Relaxed structures: Hf2ZrNbN4

One point defect at a time was put into Hf2ZrNbN4: N vacancy (site 4 of 4); Hf vacancy (site 1 of 2). The perfect cell has 32 atoms. Its lattice was held, and the atoms relaxed.

A neutral N vacancy (site 4 of 4) in Hf2ZrNbN4 (Pmm2), 32-atom cell, relaxed in r2SCAN:
{"group": "Fmm2", "cell": {"a": 9.028, "b": 12.75, "c": 12.811}, "sites": [["Hf", "8b", 0.25, 0.25, 0.2489], ["Hf", "8c", 0, 0.1243, 0.877], ["Hf", "8c", 0, 0.1259, 0.379], ["Hf", "8d", 0.2495, 0, 0.2487], ["N", "4a", 0, 0, 0.4966], ["N", "4a", 0, 0, 0.7529], ["N", "4a", 0, 0, 0.9942], ["N", "8c", 0, 0.2483, 0.7529], ["N", "8c", 0, 0.2496, 0.4957], ["N", "16e", 0.2489, 0.1262, 0.8727], ["N", "16e", 0.249, 0.1264, 0.6289], ["Nb", "8b", 0.25, 0.25, 0.0023], ["Nb", "8d", 0.2499, 0, 0.0035], ["Zr", "8c", 0, 0.1239, 0.6214], ["Zr", "8c", 0, 0.1261, 0.1195]]}

A neutral N vacancy (site 4 of 4) in Hf2ZrNbN4 (Pmm2), 32-atom cell, relaxed in PBEsol:
{"group": "Fmm2", "cell": {"a": 8.977, "b": 12.668, "c": 12.702}, "sites": [["Hf", "8b", 0.25, 0.25, 0.2493], ["Hf", "8c", 0, 0.1243, 0.8764], ["Hf", "8c", 0, 0.1268, 0.3792], ["Hf", "8d", 0.2479, 0, 0.7494], ["N", "4a", 0, 0, 0.4971], ["N", "4a", 0, 0, 0.7523], ["N", "4a", 0, 0, 0.9965], ["N", "8c", 0, 0.2493, 0.7524], ["N", "8c", 0, 0.2496, 0.4967], ["N", "16e", 0.2495, 0.1257, 0.8739], ["N", "16e", 0.2495, 0.1257, 0.627], ["Nb", "8b", 0.25, 0.25, 0.0013], ["Nb", "8d", 0.25, 0, 0.0019], ["Zr", "8c", 0, 0.1242, 0.6227], ["Zr", "8c", 0, 0.1272, 0.1198]]}

A neutral Hf vacancy (site 1 of 2) in Hf2ZrNbN4 (Pmm2), 32-atom cell, relaxed in r2SCAN:
{"group": "Fmm2", "cell": {"a": 9.028, "b": 12.75, "c": 12.811}, "sites": [["Hf", "4a", 0, 0, 0.4988], ["Hf", "8c", 0, 0.2441, 0.9989], ["Hf", "16e", 0.2395, 0.1223, 0.126], ["N", "8b", 0.25, 0.25, 0.0025], ["N", "8b", 0.25, 0.25, 0.2452], ["N", "8c", 0, 0.1243, 0.8786], ["N", "8c", 0, 0.1252, 0.3789], ["N", "8c", 0, 0.1254, 0.623], ["N", "8c", 0, 0.1273, 0.1239], ["N", "8d", 0.2385, 0, 0.5036], ["N", "8d", 0.2479, 0, 0.7461], ["Nb", "4a", 0, 0, 0.2442], ["Nb", "4a", 0, 0, 0.761], ["Nb", "8c", 0, 0.2499, 0.7523], ["Zr", "16e", 0.2406, 0.1235, 0.8718]]}

A neutral Hf vacancy (site 1 of 2) in Hf2ZrNbN4 (Pmm2), 32-atom cell, relaxed in PBEsol:
{"group": "Fmm2", "cell": {"a": 8.977, "b": 12.668, "c": 12.702}, "sites": [["Hf", "4a", 0, 0, 0.4986], ["Hf", "8c", 0, 0.2438, 0.9993], ["Hf", "16e", 0.2417, 0.1227, 0.1257], ["N", "8b", 0.25, 0.25, 0.0021], ["N", "8b", 0.25, 0.25, 0.2462], ["N", "8c", 0, 0.1239, 0.8769], ["N", "8c", 0, 0.1251, 0.3778], ["N", "8c", 0, 0.1252, 0.6238], ["N", "8c", 0, 0.1258, 0.1248], ["N", "8d", 0.2403, 0, 0.503], ["N", "8d", 0.2486, 0, 0.747], ["Nb", "4a", 0, 0, 0.2447], ["Nb", "4a", 0, 0, 0.7591], ["Nb", "8c", 0, 0.2497, 0.2519], ["Zr", "16e", 0.2426, 0.1236, 0.8726]]}
